Relaxed structures: TiPtGe

In TiPtGe, a fraction x of the Pt atoms was replaced by Pd. Every composition used one cell of 12 atoms with 4 of these sites, and the atoms and the lattice relaxed.

TiPtGe (F-43m), relaxed in BEEF-vdW (VASP):
{"group": "F-43m", "cell": {"a": 6.007}, "sites": [["Ge", "4b", 0, 0, 0.5], ["Pt", "4c", 0.25, 0.25, 0.25], ["Ti", "4a", 0, 0, 0]]}

TiPtGe (F-43m), relaxed in r2SCAN0 (our DFT code):
{"group": "F-43m", "cell": {"a": 5.908}, "sites": [["Ge", "4b", 0, 0, 0.5], ["Pt", "4c", 0.25, 0.25, 0.25], ["Ti", "4a", 0, 0, 0]]}

TiPtGe (F-43m), relaxed in rev-vdW-DF2 (CP2K):
{"group": "F-43m", "cell": {"a": 5.984}, "sites": [["Ge", "4b", 0, 0, 0.5], ["Pt", "4c", 0.25, 0.25, 0.25], ["Ti", "4a", 0, 0, 0]]}

Ti4PdPt3Ge4 (P-43m), relaxed in BEEF-vdW (VASP):
{"group": "P-43m", "cell": {"a": 6.002}, "sites": [["Ge", "4e", 0.2515, 0.2515, 0.7485], ["Pd", "1b", 0.5, 0.5, 0.5], ["Pt", "3d", 0, 0, 0.5], ["Ti", "4e", 0.2497, 0.2497, 0.2497]]}

Ti4PdPt3Ge4 (P-43m), relaxed in rev-vdW-DF2 (CP2K):
{"group": "P-43m", "cell": {"a": 5.977}, "sites": [["Ge", "4e", 0.2513, 0.2513, 0.7487], ["Pd", "1b", 0.5, 0.5, 0.5], ["Pt", "3d", 0, 0, 0.5], ["Ti", "4e", 0.2502, 0.2502, 0.2502]]}

Ti2PdPtGe2 (P-4m2), relaxed in r2SCAN (our DFT code):
{"group": "P-4m2", "cell": {"a": 4.195, "c": 5.933}, "sites": [["Ge", "2g", 0, 0.5, 0.7526], ["Pd", "1a", 0, 0, 0], ["Pt", "1c", 0.5, 0.5, 0.5], ["Ti", "2g", 0, 0.5, 0.2498]]}

Ti2PdPtGe2 (P-4m2), relaxed in PBEsol (our DFT code):
{"group": "P-4m2", "cell": {"a": 4.174, "c": 5.903}, "sites": [["Ge", "2g", 0, 0.5, 0.753], ["Pd", "1a", 0, 0, 0], ["Pt", "1c", 0.5, 0.5, 0.5], ["Ti", "2g", 0, 0.5, 0.2497]]}

Ti2PdPtGe2 (P-4m2), relaxed in BEEF-vdW (VASP):
{"group": "P-4m2", "cell": {"a": 4.24, "c": 5.999}, "sites": [["Ge", "2g", 0, 0.5, 0.7531], ["Pd", "1a", 0, 0, 0], ["Pt", "1c", 0.5, 0.5, 0.5], ["Ti", "2g", 0, 0.5, 0.2506]]}

Ti2PdPtGe2 (P-4m2), relaxed in optB88-vdW (VASP):
{"group": "P-4m2", "cell": {"a": 4.228, "c": 5.98}, "sites": [["Ge", "2g", 0, 0.5, 0.7538], ["Pd", "1a", 0, 0, 0], ["Pt", "1c", 0.5, 0.5, 0.5], ["Ti", "2g", 0, 0.5, 0.2504]]}

Ti2PdPtGe2 (P-4m2), relaxed in r2SCAN+SOC (our DFT code):
{"group": "P-4m2", "cell": {"a": 4.193, "c": 5.931}, "sites": [["Ge", "2g", 0, 0.5, 0.7523], ["Pd", "1a", 0, 0, 0], ["Pt", "1c", 0.5, 0.5, 0.5], ["Ti", "2g", 0, 0.5, 0.25]]}

Ti2PdPtGe2 (P-4m2), relaxed in r2SCAN0 (our DFT code):
{"group": "P-4m2", "cell": {"a": 4.166, "c": 5.892}, "sites": [["Ge", "2g", 0, 0.5, 0.7522], ["Pd", "1a", 0, 0, 0], ["Pt", "1c", 0.5, 0.5, 0.5], ["Ti", "2g", 0, 0.5, 0.2495]]}

Ti2PdPtGe2 (P-4m2), relaxed in HSE06 (VASP):
{"group": "P-4m2", "cell": {"a": 4.182, "c": 5.915}, "sites": [["Ge", "2g", 0, 0.5, 0.7524], ["Pd", "1a", 0, 0, 0], ["Pt", "1c", 0.5, 0.5, 0.5], ["Ti", "2g", 0, 0.5, 0.2499]]}

Ti2PdPtGe2 (P-4m2), relaxed in rev-vdW-DF2 (CP2K):
{"group": "P-4m2", "cell": {"a": 4.222, "c": 5.969}, "sites": [["Ge", "2g", 0, 0.5, 0.7527], ["Pd", "1a", 0, 0, 0], ["Pt", "1c", 0.5, 0.5, 0.5], ["Ti", "2g", 0, 0.5, 0.2497]]}

Ti4Pd3PtGe4 (P-43m), relaxed in PBEsol (our DFT code):
{"group": "P-43m", "cell": {"a": 5.894}, "sites": [["Ge", "4e", 0.2515, 0.2515, 0.2515], ["Pd", "3c", 0, 0.5, 0.5], ["Pt", "1a", 0, 0, 0], ["Ti", "4e", 0.2501, 0.2501, 0.7499]]}

Ti4Pd3PtGe4 (P-43m), relaxed in BEEF-vdW (VASP):
{"group": "P-43m", "cell": {"a": 5.991}, "sites": [["Ge", "4e", 0.2516, 0.2516, 0.2516], ["Pd", "3c", 0, 0.5, 0.5], ["Pt", "1a", 0, 0, 0], ["Ti", "4e", 0.2497, 0.2497, 0.7503]]}

Ti4Pd3PtGe4 (P-43m), relaxed in HSE06 (VASP):
{"group": "P-43m", "cell": {"a": 5.908}, "sites": [["Ge", "4e", 0.2512, 0.2512, 0.2512], ["Pd", "3c", 0, 0.5, 0.5], ["Pt", "1a", 0, 0, 0], ["Ti", "4e", 0.25, 0.25, 0.75]]}

Ti4Pd3PtGe4 (P-43m), relaxed in rev-vdW-DF2 (CP2K):
{"group": "P-43m", "cell": {"a": 5.962}, "sites": [["Ge", "4e", 0.2514, 0.2514, 0.2514], ["Pd", "3c", 0, 0.5, 0.5], ["Pt", "1a", 0, 0, 0], ["Ti", "4e", 0.2501, 0.2501, 0.7499]]}

TiPdGe (F-43m), relaxed in BEEF-vdW (VASP):
{"group": "F-43m", "cell": {"a": 5.985}, "sites": [["Ge", "4b", 0, 0, 0.5], ["Pd", "4c", 0.25, 0.25, 0.25], ["Ti", "4a", 0, 0, 0]]}

TiPdGe (F-43m), relaxed in optB88-vdW (VASP):
{"group": "F-43m", "cell": {"a": 5.961}, "sites": [["Ge", "4b", 0, 0, 0.5], ["Pd", "4c", 0.25, 0.25, 0.25], ["Ti", "4a", 0, 0, 0]]}

TiPdGe (F-43m), relaxed in r2SCAN+SOC (our DFT code):
{"group": "F-43m", "cell": {"a": 5.917}, "sites": [["Ge", "4b", 0, 0, 0.5], ["Pd", "4c", 0.25, 0.25, 0.25], ["Ti", "4a", 0, 0, 0]]}

TiPdGe (F-43m), relaxed in r2SCAN0 (our DFT code):
{"group": "F-43m", "cell": {"a": 5.876}, "sites": [["Ge", "4b", 0, 0, 0.5], ["Pd", "4c", 0.25, 0.25, 0.25], ["Ti", "4a", 0, 0, 0]]}

TiPdGe (F-43m), relaxed in rev-vdW-DF2 (CP2K):
{"group": "F-43m", "cell": {"a": 5.954}, "sites": [["Ge", "4b", 0, 0, 0.5], ["Pd", "4c", 0.25, 0.25, 0.25], ["Ti", "4a", 0, 0, 0]]}
